Relaxed structures: Hf4CN3

In Hf4CN3, every Hf atom was replaced by Cr, Zr or Nb. Each began in the structure of Hf4CN3, and the atoms and the lattice relaxed within its symmetry.

Nb4CN3 (Cmmm), held on the lattice of Hf4CN3, relaxed in PBEsol (GPAW):
{"group": "Cmmm", "cell": {"a": 6.422, "b": 9.069, "c": 3.206}, "sites": [["C", "2a", 0, 0, 0], ["N", "2b", 0, 0.5, 0], ["N", "4f", 0.25, 0.25, 0.5], ["Nb", "4h", 0.2348, 0, 0.5], ["Nb", "4i", 0, 0.2405, 0]]}
